Relaxed structures: Ag2S

Films of Ag2S with (100) faces were cut to different thicknesses. Each has the bulk's composition, and bare surfaces. The in-plane lattice was held at the bulk's, and all atoms relaxed.

The (100) surface of Ag2S (Cmcm), 4.7 Å film, relaxed in PBEsol (GPAW):
12
Lattice="7.1967 0 0 0 6.9426 0 0 0 15.3257" pbc="T T F"
Ag 0 0 5.749
Ag 3.598 0 5.749
S 5.398 1.491 5.949
S 1.799 5.452 5.947
Ag 5.398 3.305 7.493
Ag 1.799 3.638 7.493
Ag 1.799 0.166 7.833
Ag 5.398 6.776 7.833
S 1.799 1.98 9.377
S 5.398 4.962 9.379
Ag 0 3.471 9.576
Ag 3.598 3.471 9.576
